Relaxed structures: Mg2C3

In Mg2C3, a fraction x of the Mg atoms was replaced by Ca. Every composition used one cell of 10 atoms with 4 of these sites, and the atoms and the lattice relaxed.

Mg2C3 (Pnnm), relaxed in LDA (SIESTA):
{"group": "Pnnm", "cell": {"a": 5.287, "b": 6.365, "c": 3.68}, "sites": [["C", "2a", 0, 0, 0], ["C", "4g", 0.2112, 0.8815, 0], ["Mg", "4g", 0.109, 0.7091, 0.5]]}

CaMg3C6 (Pm), relaxed in HSE06 (our DFT code):
{"group": "Pm", "cell": {"a": 5.402, "b": 3.848, "c": 6.567, "beta": 91.95}, "sites": [["C", "1a", 0.0173, 0, 0.9837], ["C", "1a", 0.2086, 0, 0.8655], ["C", "1a", 0.8267, 0, 0.1076], ["C", "1b", 0.268, 0.5, 0.4131], ["C", "1b", 0.4831, 0.5, 0.5098], ["C", "1b", 0.7011, 0.5, 0.6101], ["Ca", "1a", 0.3977, 0, 0.2247], ["Mg", "1a", 0.6095, 0, 0.7838], ["Mg", "1b", 0.0912, 0.5, 0.7106], ["Mg", "1b", 0.8967, 0.5, 0.2912]]}

CaMg3C6 (Pm), relaxed in PBEsol (our DFT code):
{"group": "Pm", "cell": {"a": 5.401, "b": 3.826, "c": 6.536, "beta": 92.04}, "sites": [["C", "1a", 0.0174, 0, 0.9843], ["C", "1a", 0.2114, 0, 0.8661], ["C", "1a", 0.8241, 0, 0.1076], ["C", "1b", 0.266, 0.5, 0.4112], ["C", "1b", 0.4833, 0.5, 0.5089], ["C", "1b", 0.7028, 0.5, 0.6104], ["Ca", "1a", 0.3974, 0, 0.225], ["Mg", "1a", 0.6104, 0, 0.7846], ["Mg", "1b", 0.0931, 0.5, 0.7113], ["Mg", "1b", 0.8941, 0.5, 0.2906]]}

CaMgC3 (Pmn21), relaxed in HSE06 (our DFT code):
{"group": "Pmn2_1", "cell": {"a": 3.952, "b": 5.729, "c": 6.452}, "sites": [["C", "2a", 0, 0.0022, 0.9036], ["C", "2a", 0, 0.5852, 0.0778], ["C", "2a", 0, 0.8019, 0.9966], ["Ca", "2a", 0, 0.1929, 0.2454], ["Mg", "2a", 0, 0.3465, 0.7766]]}

CaMgC3 (Pmn21), relaxed in PBEsol (our DFT code):
{"group": "Pmn2_1", "cell": {"a": 3.917, "b": 5.714, "c": 6.415}, "sites": [["C", "2a", 0, 0.0031, 0.9025], ["C", "2a", 0, 0.5825, 0.0795], ["C", "2a", 0, 0.8007, 0.9975], ["Ca", "2a", 0, 0.1894, 0.2444], ["Mg", "2a", 0, 0.3485, 0.7761]]}

CaMgC3 (Pmn21), relaxed in AM05 (VASP):
{"group": "Pmn2_1", "cell": {"a": 3.928, "b": 5.721, "c": 6.432}, "sites": [["C", "2a", 0, 0.0027, 0.9023], ["C", "2a", 0, 0.5826, 0.0798], ["C", "2a", 0, 0.8003, 0.9972], ["Ca", "2a", 0, 0.1887, 0.2442], ["Mg", "2a", 0, 0.3484, 0.7764]]}

CaMgC3 (Pmn21), relaxed in LDA (SIESTA):
{"group": "Pmn2_1", "cell": {"a": 3.868, "b": 5.703, "c": 6.365}, "sites": [["C", "2a", 0, 0.0055, 0.9012], ["C", "2a", 0, 0.5779, 0.081], ["C", "2a", 0, 0.8001, 0.9986], ["Ca", "2a", 0, 0.1851, 0.2442], ["Mg", "2a", 0, 0.3505, 0.775]]}

Ca3MgC6 (Pm), relaxed in HSE06 (our DFT code):
{"group": "Pm", "cell": {"a": 5.682, "b": 4.127, "c": 6.765, "beta": 92.91}, "sites": [["C", "1a", 0.1701, 0, 0.884], ["C", "1a", 0.7923, 0, 0.0988], ["C", "1a", 0.9813, 0, 0.9932], ["C", "1b", 0.3067, 0.5, 0.4318], ["C", "1b", 0.5255, 0.5, 0.5136], ["C", "1b", 0.7366, 0.5, 0.6002], ["Ca", "1a", 0.3947, 0, 0.2284], ["Ca", "1a", 0.5856, 0, 0.7604], ["Ca", "1b", 0.9105, 0.5, 0.273], ["Mg", "1b", 0.0967, 0.5, 0.7166]]}

Ca3MgC6 (Pm), relaxed in PBEsol (our DFT code):
{"group": "Pm", "cell": {"a": 5.705, "b": 4.066, "c": 6.67, "beta": 93.28}, "sites": [["C", "1a", 0.1727, 0, 0.888], ["C", "1a", 0.7864, 0, 0.0963], ["C", "1a", 0.9794, 0, 0.9936], ["C", "1b", 0.3045, 0.5, 0.4339], ["C", "1b", 0.5266, 0.5, 0.5118], ["C", "1b", 0.7403, 0.5, 0.5977], ["Ca", "1a", 0.3984, 0, 0.2307], ["Ca", "1a", 0.5814, 0, 0.7582], ["Ca", "1b", 0.9132, 0.5, 0.2699], ["Mg", "1b", 0.0972, 0.5, 0.7197]]}
